Computed properties of Au3Mg2 (P-3m1)

Au3Mg2 was built from Au3In2 (P-3m1) by replacing In by Mg.

We optimised the atoms and lattice with plane-wave PBEsol in VASP, keeping the symmetry. For comparison we relaxed it with the machine-learned potential SevenNet-0.

Computing times, on virtual CPUs of a shared server
Method | k-points | One run
PBEsol (VASP) | 10×10×7 | 56 s on 1 CPU
r2SCAN (VASP) | 10×10×7 | 4.3 min on 1 CPU
SevenNet-0 | n/a | under 1 s on 1 CPU
One run is the wall time to compute the 5-atom cell from scratch, at fixed geometry with those k-points, plus any analysis of its bands, orbitals and charges, which differs between methods.

The density of states is a broadened average over interpolated bands, and can be 20% or more from the value at the Fermi level itself.

Property | PBEsol | SevenNet-0
Formation energy (eV/atom) | −0.387 | −0.461
Volume per atom (Å³) | 19.59 | 20.49
Density of states at E_F (states/eV per atom) | 0.34 | n/a

It has no band gap in PBEsol, and the states at the Fermi level are mainly Au p and Au d.

At 0 K, SevenNet-0 finds almost no stiffness against one strain.

data_Au3Mg2
_symmetry_space_group_name_H-M 'P-3m1'
_symmetry_Int_Tables_number 164
_cell_length_a 4.492
_cell_length_b 4.492
_cell_length_c 5.605
_cell_angle_alpha 90
_cell_angle_beta 90
_cell_angle_gamma 120
loop_
_atom_site_label
_atom_site_fract_x
_atom_site_fract_y
_atom_site_fract_z
Mg1 0.6667 0.3333 0.3277
Au1 0.3333 0.6667 0.1881
Au2 0 0 0